In2Ga2As3Sb (P3m1)

This crystal was built from In2Ga2N3Sb (P3m1; itself made from InN by substitution) by replacing N by As.

How was it computed?
Structure relaxed by rev-vdW-DF2 in the program VASP. Relaxed separately: r2SCAN+rVV10 (VASP).

Computing times, on virtual CPUs of a shared server
Method | k-points | One run
rev-vdW-DF2 (VASP) | 11×11×2 | 3.3 min on 2 CPUs
r2SCAN+rVV10 (VASP) | 11×11×2 | 4.9 min on 16 CPUs
One run is the wall time to compute the 8-atom cell from scratch, at fixed geometry with those k-points, plus any analysis of its bands, orbitals and charges, which differs between methods.

An atom moved by 1.3 Å as the cell relaxed, so its bonds may not be those that it was built with. The cell's proportions changed by 35% as it relaxed.

Where are the atoms?
data_In2Ga2As3Sb
_symmetry_space_group_name_H-M 'P3m1'
_symmetry_Int_Tables_number 156
_cell_length_a 4.257
_cell_length_b 4.257
_cell_length_c 14.164
_cell_angle_alpha 90
_cell_angle_beta 90
_cell_angle_gamma 120
loop_
_atom_site_label
_atom_site_fract_x
_atom_site_fract_y
_atom_site_fract_z
As1 0.6667 0.3333 0.4313
As2 0.3333 0.6667 0.2016
As3 0.6667 0.3333 0.9456
Ga1 0.6667 0.3333 0.2542
Ga2 0.3333 0.6667 0.4827
In1 0.3333 0.6667 0.0131
In2 0.6667 0.3333 0.7594
Sb1 0.3333 0.6667 0.672

What does the calculation predict?
Property | rev-vdW-DF2 | r2SCAN+rVV10
Formation energy (eV/atom) | −0.136 | n/a
Volume per atom (Å³) | 27.79 | 26.90

It has no band gap in rev-vdW-DF2.